Ni3AuIn4 (Im-3m)

Ni3AuIn4 was derived from NiIn (Pm-3m) by replacing 25% of the Ni by Pd in an ordered pattern, then replacing Pd by Au.

Our DFT code relaxed the cell in r2SCAN, with our DFT code's soft PAW datasets, plane waves to 500 eV, Gaussian smearing of 0.1 eV. That geometry also served for RPA@r2SCAN (VASP). A copy was also relaxed with the hybrid HSE06 (our DFT code) and PBEsol (our DFT code).

Computing times, on virtual CPUs of a shared AMD EPYC server
Method | k-points | One run
r2SCAN (our DFT code) | 8×8×8 | 47 s on 1 CPU
r2SCAN (VASP) | 8×8×8 | not given
PBEsol (our DFT code) | 8×8×8 | 24 s on 1 CPU
r2SCAN-L (VASP) | 8×8×8 | not given
r2SCAN+rVV10 (our DFT code) | 8×8×8 | 36 s on 1 CPU
HSE06 (our DFT code) | 7×7×7 | 90 s on 8 CPUs
HSE12 (our DFT code) | 7×7×7 | 1.9 min on 8 CPUs
RPA@r2SCAN (VASP) | n/a | not given
PBEsol+DMFT (w2dynamics) | 12×12×12 | not given
One run is the wall time to compute the 8-atom cell from scratch, at fixed geometry with those k-points, plus any analysis of its bands, orbitals and charges, which differs between methods. The RPA's time for a cell covers about twenty starts of its program, on the primitive cell and several k-meshes, which count as one run. DMFT's k-points and times are for primitive cells, which can have fewer atoms, and one run covers its bands and all the iterations of its loop.

The properties listed below are for a state with no moment on Ni. The RPA's numerical error is about 5 meV per atom in a crystal with a clear gap and 15 in one without, or at times three times that, so it doesn't resolve smaller differences. Its formation energies count from magnetic elements whose own energies can be 0.1 to 0.2 eV per atom off. HSE06 tends to make a metal's bands too wide and its moments too large, so a GGA is often nearer to measurement. The density of states is a broadened average over interpolated bands, and can be 20% or more from the value at the Fermi level itself.

Property | r2SCAN | HSE06 | PBEsol | RPA@r2SCAN
Formation energy (eV/atom) | −0.042 | −0.128 | −0.054 | −0.076
Volume per atom (Å³) | 16.40 | 16.40 | 16.15 | n/a
Bulk modulus (GPa) | n/a | 122 | 128 | n/a
Density of states at E_F (states/eV per atom) | 0.36 | 0.23 | 0.38 | n/a
Highest phonon at Γ (cm⁻¹) | 196 | 196 | 199 | n/a

It has no band gap in r2SCAN. It has none in HSE06 or HSE12 either. Dynamical mean-field theory (PBEsol+DMFT in w2dynamics; U = 8.5 eV and J = 0.93 eV on Ni d) describes the paramagnet at 600 K. Such results depend on U and J. The paramagnet is a Fermi liquid. It has a mass enhancement of 1.2 and no large unscreened d moment.

At 0 K, r2SCAN finds a vibration that is very soft or unstable, though HSE06 finds no imaginary vibration at the zone centre.

data_Ni3AuIn4
_symmetry_space_group_name_H-M 'Im-3m'
_symmetry_Int_Tables_number 229
_cell_length_a 6.402
_cell_length_b 6.402
_cell_length_c 6.402
_cell_angle_alpha 90
_cell_angle_beta 90
_cell_angle_gamma 90
loop_
_atom_site_label
_atom_site_fract_x
_atom_site_fract_y
_atom_site_fract_z
Au1 0 0 0
Ni1 0 0 0.5
In1 0.25 0.25 0.25